Relaxed structures: In2Ga2PSb3

A uniaxial stress strained In2Ga2PSb3 along [0001]. Positive strain is tensile. Indices refer to the conventional cell of the ordered crystal (P3m1). The atoms and the rest of the lattice relaxed, so that the only stress is the imposed one.

In2Ga2PSb3 (P3m1), relaxed in vdW-DF2 (VASP):
{"group": "P3m1", "cell": {"a": 4.561, "c": 15.08}, "sites": [["Ga", "1b", "1/3", "2/3", 0.489], ["Ga", "1c", "2/3", "1/3", 0.2427], ["In", "1b", "1/3", "2/3", 0.022], ["In", "1c", "2/3", "1/3", 0.7504], ["P", "1b", "1/3", "2/3", 0.1981], ["Sb", "1b", "1/3", "2/3", 0.6739], ["Sb", "1c", "2/3", "1/3", 0.4289], ["Sb", "1c", "2/3", "1/3", 0.9448]]}

In2Ga2PSb3 (P3m1), relaxed in r2SCAN+rVV10 (our DFT code):
{"group": "P3m1", "cell": {"a": 4.337, "c": 14.409}, "sites": [["Ga", "1b", "1/3", "2/3", 0.489], ["Ga", "1c", "2/3", "1/3", 0.2432], ["In", "1b", "1/3", "2/3", 0.0226], ["In", "1c", "2/3", "1/3", 0.7504], ["P", "1b", "1/3", "2/3", 0.1999], ["Sb", "1b", "1/3", "2/3", 0.6723], ["Sb", "1c", "2/3", "1/3", 0.4284], ["Sb", "1c", "2/3", "1/3", 0.9439]]}

In2Ga2PSb3 (P3m1), -1.6% uniaxial strain along [0001], relaxed in r2SCAN (our DFT code):
{"group": "P3m1", "cell": {"a": 4.376, "c": 14.232}, "sites": [["Ga", "1b", "1/3", "2/3", 0.4883], ["Ga", "1c", "2/3", "1/3", 0.2426], ["In", "1b", "1/3", "2/3", 0.0217], ["In", "1c", "2/3", "1/3", 0.7495], ["P", "1b", "1/3", "2/3", 0.2005], ["Sb", "1b", "1/3", "2/3", 0.6733], ["Sb", "1c", "2/3", "1/3", 0.4292], ["Sb", "1c", "2/3", "1/3", 0.9448]]}

In2Ga2PSb3 (P3m1), -1.6% uniaxial strain along [0001], relaxed in PBEsol (our DFT code):
{"group": "P3m1", "cell": {"a": 4.357, "c": 14.156}, "sites": [["Ga", "1b", "1/3", "2/3", 0.4874], ["Ga", "1c", "2/3", "1/3", 0.2418], ["In", "1b", "1/3", "2/3", 0.0224], ["In", "1c", "2/3", "1/3", 0.7496], ["P", "1b", "1/3", "2/3", 0.2014], ["Sb", "1b", "1/3", "2/3", 0.6731], ["Sb", "1c", "2/3", "1/3", 0.429], ["Sb", "1c", "2/3", "1/3", 0.9451]]}

In2Ga2PSb3 (P3m1), -1.6% uniaxial strain along [0001], relaxed in r2SCAN+rVV10 (our DFT code):
{"group": "P3m1", "cell": {"a": 4.354, "c": 14.18}, "sites": [["Ga", "1b", "1/3", "2/3", 0.4881], ["Ga", "1c", "2/3", "1/3", 0.2425], ["In", "1b", "1/3", "2/3", 0.022], ["In", "1c", "2/3", "1/3", 0.7497], ["P", "1b", "1/3", "2/3", 0.2008], ["Sb", "1b", "1/3", "2/3", 0.673], ["Sb", "1c", "2/3", "1/3", 0.4291], ["Sb", "1c", "2/3", "1/3", 0.9447]]}

In2Ga2PSb3 (P3m1), -0.8% uniaxial strain along [0001], relaxed in r2SCAN (our DFT code):
{"group": "P3m1", "cell": {"a": 4.368, "c": 14.348}, "sites": [["Ga", "1b", "1/3", "2/3", 0.4887], ["Ga", "1c", "2/3", "1/3", 0.243], ["In", "1b", "1/3", "2/3", 0.022], ["In", "1c", "2/3", "1/3", 0.7499], ["P", "1b", "1/3", "2/3", 0.2], ["Sb", "1b", "1/3", "2/3", 0.673], ["Sb", "1c", "2/3", "1/3", 0.4288], ["Sb", "1c", "2/3", "1/3", 0.9445]]}

In2Ga2PSb3 (P3m1), -0.8% uniaxial strain along [0001], relaxed in PBEsol (our DFT code):
{"group": "P3m1", "cell": {"a": 4.348, "c": 14.271}, "sites": [["Ga", "1b", "1/3", "2/3", 0.488], ["Ga", "1c", "2/3", "1/3", 0.2421], ["In", "1b", "1/3", "2/3", 0.0227], ["In", "1c", "2/3", "1/3", 0.7501], ["P", "1b", "1/3", "2/3", 0.2009], ["Sb", "1b", "1/3", "2/3", 0.6728], ["Sb", "1c", "2/3", "1/3", 0.4285], ["Sb", "1c", "2/3", "1/3", 0.9447]]}

In2Ga2PSb3 (P3m1), -0.8% uniaxial strain along [0001], relaxed in r2SCAN+rVV10 (our DFT code):
{"group": "P3m1", "cell": {"a": 4.345, "c": 14.296}, "sites": [["Ga", "1b", "1/3", "2/3", 0.4886], ["Ga", "1c", "2/3", "1/3", 0.2429], ["In", "1b", "1/3", "2/3", 0.0223], ["In", "1c", "2/3", "1/3", 0.7501], ["P", "1b", "1/3", "2/3", 0.2003], ["Sb", "1b", "1/3", "2/3", 0.6726], ["Sb", "1c", "2/3", "1/3", 0.4287], ["Sb", "1c", "2/3", "1/3", 0.9443]]}

In2Ga2PSb3 (P3m1), -0.8% uniaxial strain along [0001], relaxed in HSE06 (VASP):
{"group": "P3m1", "cell": {"a": 4.367, "c": 14.327}, "sites": [["Ga", "1b", "1/3", "2/3", 0.4888], ["Ga", "1c", "2/3", "1/3", 0.2427], ["In", "1b", "1/3", "2/3", 0.0216], ["In", "1c", "2/3", "1/3", 0.75], ["P", "1b", "1/3", "2/3", 0.1996], ["Sb", "1b", "1/3", "2/3", 0.6735], ["Sb", "1c", "2/3", "1/3", 0.429], ["Sb", "1c", "2/3", "1/3", 0.9446]]}

In2Ga2PSb3 (P3m1), +0.8% uniaxial strain along [0001], relaxed in r2SCAN (our DFT code):
{"group": "P3m1", "cell": {"a": 4.354, "c": 14.579}, "sites": [["Ga", "1b", "1/3", "2/3", 0.4894], ["Ga", "1c", "2/3", "1/3", 0.2436], ["In", "1b", "1/3", "2/3", 0.0227], ["In", "1c", "2/3", "1/3", 0.7506], ["P", "1b", "1/3", "2/3", 0.1991], ["Sb", "1b", "1/3", "2/3", 0.6723], ["Sb", "1c", "2/3", "1/3", 0.4283], ["Sb", "1c", "2/3", "1/3", 0.9438]]}

In2Ga2PSb3 (P3m1), +0.8% uniaxial strain along [0001], relaxed in PBEsol (our DFT code):
{"group": "P3m1", "cell": {"a": 4.331, "c": 14.501}, "sites": [["Ga", "1b", "1/3", "2/3", 0.4888], ["Ga", "1c", "2/3", "1/3", 0.2425], ["In", "1b", "1/3", "2/3", 0.0236], ["In", "1c", "2/3", "1/3", 0.751], ["P", "1b", "1/3", "2/3", 0.1999], ["Sb", "1b", "1/3", "2/3", 0.6721], ["Sb", "1c", "2/3", "1/3", 0.4277], ["Sb", "1c", "2/3", "1/3", 0.9441]]}

In2Ga2PSb3 (P3m1), +0.8% uniaxial strain along [0001], relaxed in r2SCAN+rVV10 (our DFT code):
{"group": "P3m1", "cell": {"a": 4.33, "c": 14.526}, "sites": [["Ga", "1b", "1/3", "2/3", 0.4893], ["Ga", "1c", "2/3", "1/3", 0.2436], ["In", "1b", "1/3", "2/3", 0.023], ["In", "1c", "2/3", "1/3", 0.7508], ["P", "1b", "1/3", "2/3", 0.1994], ["Sb", "1b", "1/3", "2/3", 0.672], ["Sb", "1c", "2/3", "1/3", 0.4281], ["Sb", "1c", "2/3", "1/3", 0.9436]]}

In2Ga2PSb3 (P3m1), +1.6% uniaxial strain along [0001], relaxed in r2SCAN (our DFT code):
{"group": "P3m1", "cell": {"a": 4.347, "c": 14.695}, "sites": [["Ga", "1b", "1/3", "2/3", 0.4897], ["Ga", "1c", "2/3", "1/3", 0.2439], ["In", "1b", "1/3", "2/3", 0.023], ["In", "1c", "2/3", "1/3", 0.7509], ["P", "1b", "1/3", "2/3", 0.1987], ["Sb", "1b", "1/3", "2/3", 0.672], ["Sb", "1c", "2/3", "1/3", 0.428], ["Sb", "1c", "2/3", "1/3", 0.9435]]}

In2Ga2PSb3 (P3m1), +1.6% uniaxial strain along [0001], relaxed in PBEsol (our DFT code):
{"group": "P3m1", "cell": {"a": 4.323, "c": 14.616}, "sites": [["Ga", "1b", "1/3", "2/3", 0.4892], ["Ga", "1c", "2/3", "1/3", 0.2427], ["In", "1b", "1/3", "2/3", 0.024], ["In", "1c", "2/3", "1/3", 0.7514], ["P", "1b", "1/3", "2/3", 0.1995], ["Sb", "1b", "1/3", "2/3", 0.6718], ["Sb", "1c", "2/3", "1/3", 0.4274], ["Sb", "1c", "2/3", "1/3", 0.9438]]}

In2Ga2PSb3 (P3m1), +1.6% uniaxial strain along [0001], relaxed in vdW-DF2 (VASP):
{"group": "P3m1", "cell": {"a": 4.548, "c": 15.321}, "sites": [["Ga", "1b", "1/3", "2/3", 0.4895], ["Ga", "1c", "2/3", "1/3", 0.2431], ["In", "1b", "1/3", "2/3", 0.0226], ["In", "1c", "2/3", "1/3", 0.7509], ["P", "1b", "1/3", "2/3", 0.1974], ["Sb", "1b", "1/3", "2/3", 0.6734], ["Sb", "1c", "2/3", "1/3", 0.4284], ["Sb", "1c", "2/3", "1/3", 0.9444]]}

In2Ga2PSb3 (P3m1), +1.6% uniaxial strain along [0001], relaxed in r2SCAN+rVV10 (our DFT code):
{"group": "P3m1", "cell": {"a": 4.323, "c": 14.641}, "sites": [["Ga", "1b", "1/3", "2/3", 0.4897], ["Ga", "1c", "2/3", "1/3", 0.2439], ["In", "1b", "1/3", "2/3", 0.0233], ["In", "1c", "2/3", "1/3", 0.7511], ["P", "1b", "1/3", "2/3", 0.199], ["Sb", "1b", "1/3", "2/3", 0.6717], ["Sb", "1c", "2/3", "1/3", 0.4278], ["Sb", "1c", "2/3", "1/3", 0.9433]]}

In2Ga2PSb3 (P3m1), +1.6% uniaxial strain along [0001], other dimensions held, relaxed in r2SCAN (our DFT code):
{"group": "P3m1", "cell": {"a": 4.361, "c": 14.695}, "sites": [["Ga", "1b", "1/3", "2/3", 0.4897], ["Ga", "1c", "2/3", "1/3", 0.2439], ["In", "1b", "1/3", "2/3", 0.0227], ["In", "1c", "2/3", "1/3", 0.7508], ["P", "1b", "1/3", "2/3", 0.1987], ["Sb", "1b", "1/3", "2/3", 0.6723], ["Sb", "1c", "2/3", "1/3", 0.4282], ["Sb", "1c", "2/3", "1/3", 0.9437]]}

In2Ga2PSb3 (P3m1), +1.6% uniaxial strain along [0001], other dimensions held, relaxed in PBEsol (our DFT code):
{"group": "P3m1", "cell": {"a": 4.339, "c": 14.616}, "sites": [["Ga", "1b", "1/3", "2/3", 0.4891], ["Ga", "1c", "2/3", "1/3", 0.2428], ["In", "1b", "1/3", "2/3", 0.0236], ["In", "1c", "2/3", "1/3", 0.7512], ["P", "1b", "1/3", "2/3", 0.1994], ["Sb", "1b", "1/3", "2/3", 0.6721], ["Sb", "1c", "2/3", "1/3", 0.4277], ["Sb", "1c", "2/3", "1/3", 0.9439]]}

In2Ga2PSb3 (P3m1), +1.6% uniaxial strain along [0001], other dimensions held, relaxed in r2SCAN+rVV10 (our DFT code):
{"group": "P3m1", "cell": {"a": 4.337, "c": 14.641}, "sites": [["Ga", "1b", "1/3", "2/3", 0.4897], ["Ga", "1c", "2/3", "1/3", 0.2438], ["In", "1b", "1/3", "2/3", 0.023], ["In", "1c", "2/3", "1/3", 0.7509], ["P", "1b", "1/3", "2/3", 0.199], ["Sb", "1b", "1/3", "2/3", 0.6719], ["Sb", "1c", "2/3", "1/3", 0.428], ["Sb", "1c", "2/3", "1/3", 0.9435]]}

In2Ga2PSb3 (P3m1), +1.6% uniaxial strain along [0001], other dimensions held, relaxed in HSE06 (VASP):
{"group": "P3m1", "cell": {"a": 4.36, "c": 14.673}, "sites": [["Ga", "1b", "1/3", "2/3", 0.4899], ["Ga", "1c", "2/3", "1/3", 0.2435], ["In", "1b", "1/3", "2/3", 0.0223], ["In", "1c", "2/3", "1/3", 0.7509], ["P", "1b", "1/3", "2/3", 0.1982], ["Sb", "1b", "1/3", "2/3", 0.6729], ["Sb", "1c", "2/3", "1/3", 0.4283], ["Sb", "1c", "2/3", "1/3", 0.9438]]}
